Relaxed structures: WAlO4

In WAlO4, one Al atom in 6 was replaced by Be, Na or Rh. All runs used one cell of 36 atoms, in which the atoms and the lattice relaxed.

Be substituting for Al in WAlO4 (C2/m), 1 in 6, relaxed in r2SCAN:
36
Lattice="-4.3807 2.8714 -4.5645 4.7447 2.8732 -4.5623 0.1803 -5.7443 -4.5631" pbc="T T T"
O -0.943 -1.471 -10.486
O 1.238 -0.008 -9.962
W 0.361 -1.613 -9.104
W 0.396 1.43 -9.147
W 0.329 4.283 -9.129
O 3.993 -2.891 -8.176
O -0.573 -0.007 -8.203
O -0.637 2.883 -8.156
O -0.734 -2.898 -8.1
O 3.851 0.017 -8.083
O -2.875 -1.463 -7.765
O 1.707 4.319 -7.762
O 1.674 -1.454 -7.731
O -2.869 1.417 -7.736
O 1.69 1.475 -7.736
Be -2.197 -2.864 -7.494
Al 2.633 -2.881 -6.856
Al -1.978 -0.022 -6.901
Al 2.623 2.913 -6.91
Al 2.468 0.006 -6.778
Al -2.081 2.849 -6.827
O -1.07 -4.421 -5.891
O 3.42 -1.41 -5.932
O -1.081 -1.305 -5.895
O 3.429 1.426 -5.938
O -1.125 1.461 -5.933
O 1.273 -2.856 -5.554
O 1.271 2.868 -5.57
O -3.369 -0.012 -5.519
O 1.158 0.025 -5.444
O -3.411 2.847 -5.446
W 0.13 -4.135 -4.602
W 0.136 -1.548 -4.596
W 0.191 1.527 -4.558
O -0.728 0.019 -3.616
O 1.518 1.465 -3.16

Be substituting for Al in WAlO4 (C2/m), 1 in 6, relaxed in PBEsol:
36
Lattice="-4.3839 2.866 -4.5661 4.7464 2.8655 -4.5637 0.1817 -5.7279 -4.5625" pbc="T T T"
O -0.945 -1.462 -10.491
O 1.249 -0.002 -9.983
W 0.397 1.44 -9.152
W 0.358 -1.594 -9.109
W 0.343 4.281 -9.127
O 3.991 -2.881 -8.173
O -0.572 -0.001 -8.211
O -0.636 2.876 -8.159
O -0.734 -2.885 -8.1
O 3.856 0.016 -8.09
O -2.878 -1.465 -7.765
O 1.707 4.315 -7.758
O 1.673 -1.444 -7.735
O -2.873 1.415 -7.747
O 1.69 1.471 -7.74
Be -2.178 -2.852 -7.397
Al 2.627 -2.87 -6.859
Al -1.976 -0.022 -6.908
Al 2.625 2.903 -6.907
Al 2.468 0.009 -6.778
Al -2.079 2.845 -6.837
O -1.072 -4.398 -5.895
O 3.421 -1.403 -5.932
O -1.091 -1.326 -5.91
O 3.433 1.423 -5.935
O -1.127 1.451 -5.941
O 1.266 -2.849 -5.554
O 1.265 2.861 -5.57
O -3.364 -0.005 -5.526
O -3.41 2.842 -5.461
O 1.147 0.022 -5.444
W 0.139 -4.142 -4.594
W 0.135 -1.543 -4.598
W 0.183 1.528 -4.559
O -0.732 0.015 -3.624
O 1.514 1.459 -3.167

Na substituting for Al in WAlO4 (C2/m), 1 in 6, relaxed in r2SCAN:
36
Lattice="-4.3681 2.9197 -4.5566 4.8019 2.9373 -4.612 0.1994 -5.8402 -4.5737" pbc="T T T"
O -0.904 -1.46 -10.537
O -0.896 1.47 -10.517
O 1.284 0.035 -10.001
W 0.483 -1.371 -9.221
W 0.387 1.726 -9.144
W 0.449 4.319 -9.128
O -0.403 -2.945 -8.374
O 4.112 -2.915 -8.208
O -0.521 -0.021 -8.245
O 3.904 0.017 -8.211
O -0.702 2.953 -8.14
O -2.874 -1.196 -7.86
O 1.768 -1.453 -7.778
O 1.696 1.449 -7.782
O 1.685 4.077 -7.832
Al 2.685 -2.912 -6.952
Na -2.01 -2.917 -6.938
Al -1.931 0.042 -6.912
Al 2.558 0.014 -6.863
Al -2.054 2.926 -6.779
Al 2.599 2.869 -6.788
O 3.449 1.41 -5.988
O -1.106 1.477 -5.967
O -1.074 -4.587 -5.896
O -1.005 -1.244 -5.887
O 1.262 -2.923 -5.662
O -3.335 0 -5.599
O 1.207 0.086 -5.497
O 1.188 2.957 -5.483
O -3.372 2.886 -5.412
W 0.197 -4.267 -4.6
W 0.204 -1.667 -4.621
W 0.163 1.354 -4.514
O -0.74 0.035 -3.611
O 1.501 -1.398 -3.219
O 1.541 1.477 -3.192

Na substituting for Al in WAlO4 (C2/m), 1 in 6, relaxed in PBEsol:
36
Lattice="-4.3789 2.9126 -4.5653 4.8053 2.9271 -4.6146 0.1985 -5.8275 -4.5822" pbc="T T T"
O -0.913 -1.458 -10.554
O -0.902 1.459 -10.535
O 1.273 0.033 -10.01
W 0.473 -1.385 -9.228
W 0.379 1.706 -9.155
W 0.44 4.305 -9.138
O -0.41 -2.94 -8.385
O -0.529 -0.023 -8.259
O 4.119 -2.909 -8.223
O 3.914 0.017 -8.232
O -0.709 2.941 -8.153
O -2.886 -1.195 -7.876
O 1.77 -1.456 -7.795
O 1.694 1.437 -7.794
O 1.678 4.062 -7.839
Al 2.688 -2.908 -6.961
Na -2.018 -2.911 -6.943
Al -1.948 0.046 -6.925
Al 2.571 0.005 -6.88
Al -2.062 2.921 -6.786
Al 2.603 2.855 -6.803
O 3.455 1.399 -5.992
O -1.11 1.473 -5.97
O -1.08 -4.579 -5.902
O -1.013 -1.228 -5.898
O 1.252 -2.912 -5.667
O -3.35 -0.002 -5.606
O 1.218 0.074 -5.512
O 1.182 2.936 -5.489
O -3.386 2.882 -5.416
W 0.197 -4.253 -4.611
W 0.204 -1.629 -4.629
W 0.169 1.341 -4.53
O -0.754 0.031 -3.604
O 1.5 -1.389 -3.22
O 1.538 1.473 -3.198

Rh substituting for Al in WAlO4 (C2/m), 1 in 6, relaxed in r2SCAN:
36
Lattice="-4.3927 2.8761 -4.5756 4.7635 2.8758 -4.5803 0.1857 -5.7523 -4.5782" pbc="T T T"
O -0.958 -1.458 -10.531
O 1.245 0.004 -10.011
W 0.374 -1.557 -9.157
W 0.353 4.188 -9.166
W 0.349 1.574 -9.15
O -0.669 -2.889 -8.169
O 4.045 -2.882 -8.227
O -0.571 0.003 -8.241
O 3.84 0.007 -8.17
O -0.738 2.882 -8.142
O 1.696 -1.47 -7.774
O -2.899 -1.331 -7.789
O -2.891 1.439 -7.762
O 1.679 1.448 -7.775
O 1.676 4.196 -7.798
Al 2.671 -2.876 -6.919
Al -1.913 0.043 -6.905
Al 2.659 2.831 -6.934
Rh -2.069 -2.88 -6.822
Al 2.463 -0.012 -6.831
Al -2.106 2.893 -6.801
O -1.113 -4.41 -5.951
O 3.435 -1.415 -5.967
O 3.436 1.397 -5.977
O -1.135 1.478 -5.957
O -1.106 -1.353 -5.942
O 1.261 -2.871 -5.609
O -3.324 -0.003 -5.597
O 1.271 2.874 -5.594
O 1.129 0.003 -5.49
O -3.451 2.872 -5.464
W 0.188 -4.181 -4.579
W 0.201 -1.567 -4.567
W 0.203 1.549 -4.584
O -0.729 0.003 -3.667
O 1.513 1.466 -3.193

Rh substituting for Al in WAlO4 (C2/m), 1 in 6, relaxed in PBEsol:
36
Lattice="-4.3974 2.8722 -4.5804 4.7605 2.8724 -4.577 0.1814 -5.7449 -4.5789" pbc="T T T"
O -0.966 -1.455 -10.534
O 1.247 0.004 -10.019
W 0.366 -1.552 -9.159
W 0.345 1.567 -9.154
W 0.347 4.185 -9.166
O -0.678 -2.882 -8.169
O 4.037 -2.877 -8.231
O -0.575 0 -8.246
O 3.837 0.007 -8.166
O -0.741 2.876 -8.145
O 1.689 -1.466 -7.775
O -2.907 -1.346 -7.79
O -2.9 1.434 -7.768
O 1.672 1.447 -7.775
O 1.67 4.209 -7.794
Al 2.664 -2.872 -6.92
Al -1.921 0.039 -6.91
Al 2.65 2.831 -6.932
Rh -2.071 -2.876 -6.824
Al 2.458 -0.012 -6.828
Al -2.111 2.888 -6.805
O -1.121 -4.396 -5.955
O 3.433 -1.414 -5.964
O 3.433 1.399 -5.971
O -1.14 1.473 -5.959
O -1.115 -1.36 -5.946
O 1.258 -2.867 -5.606
O -3.33 -0.003 -5.6
O 1.262 2.871 -5.592
O 1.119 0.002 -5.487
O -3.461 2.868 -5.47
W 0.185 -4.177 -4.58
W 0.196 -1.563 -4.567
W 0.195 1.547 -4.582
O -0.735 0.005 -3.671
O 1.509 1.462 -3.194
